Relaxed structures: Cr3Rh

In Cr3Rh, a fraction x of the Rh atoms was replaced by Pd. Every composition used one cell of 16 atoms with 4 of these sites, and the atoms and the lattice relaxed.

Cr3Rh (Pm-3n), relaxed in MS1 (VASP):
{"group": "Pm-3n", "cell": {"a": 4.574}, "sites": [["Cr", "6c", 0, 0.5, 0.25], ["Rh", "2a", 0, 0, 0]]}

Cr12PdRh3 (Fm-3), relaxed in PBEsol (VASP):
{"group": "Fm-3", "cell": {"a": 9.157}, "sites": [["Cr", "48h", 0, 0.1275, 0.2513], ["Pd", "4a", 0, 0, 0], ["Rh", "4b", 0, 0, 0.5], ["Rh", "8c", 0.25, 0.25, 0.25]]}

Cr12PdRh3 (Fm-3), relaxed in MS1 (VASP):
{"group": "Fm-3", "cell": {"a": 9.164}, "sites": [["Cr", "48h", 0, 0.1297, 0.2507], ["Pd", "4a", 0, 0, 0], ["Rh", "4b", 0, 0, 0.5], ["Rh", "8c", 0.25, 0.25, 0.25]]}

Cr6PdRh (Pm-3), relaxed in r2SCAN (VASP):
{"group": "Pm-3", "cell": {"a": 4.611}, "sites": [["Cr", "6f", 0, 0.5, 0.2315], ["Pd", "1b", 0.5, 0.5, 0.5], ["Rh", "1a", 0, 0, 0]]}

Cr6PdRh (Pm-3), relaxed in PBEsol (VASP):
{"group": "Pm-3", "cell": {"a": 4.587}, "sites": [["Cr", "6f", 0, 0.5, 0.2401], ["Pd", "1b", 0.5, 0.5, 0.5], ["Rh", "1a", 0, 0, 0]]}

Cr6PdRh (Pm-3), relaxed in MS1 (VASP):
{"group": "Pm-3", "cell": {"a": 4.592}, "sites": [["Cr", "6f", 0, 0.5, 0.2349], ["Pd", "1b", 0.5, 0.5, 0.5], ["Rh", "1a", 0, 0, 0]]}

Cr12Pd3Rh (Fm-3), relaxed in PBEsol (VASP):
{"group": "Fm-3", "cell": {"a": 9.18}, "sites": [["Cr", "48h", 0, 0.249, 0.123], ["Pd", "4b", 0, 0, 0.5], ["Pd", "8c", 0.25, 0.25, 0.25], ["Rh", "4a", 0, 0, 0]]}

Cr12Pd3Rh (Fm-3), relaxed in MS1 (VASP):
{"group": "Fm-3", "cell": {"a": 9.186}, "sites": [["Cr", "48h", 0, 0.2495, 0.1194], ["Pd", "4b", 0, 0, 0.5], ["Pd", "8c", 0.25, 0.25, 0.25], ["Rh", "4a", 0, 0, 0]]}

Cr3Pd (Pm-3n), relaxed in r2SCAN (VASP):
{"group": "Pm-3n", "cell": {"a": 4.611}, "sites": [["Cr", "6c", 0, 0.5, 0.25], ["Pd", "2a", 0, 0, 0]]}

Cr3Pd (Pm-3n), relaxed in MS1 (VASP):
{"group": "Pm-3n", "cell": {"a": 4.592}, "sites": [["Cr", "6c", 0, 0.5, 0.25], ["Pd", "2a", 0, 0, 0]]}
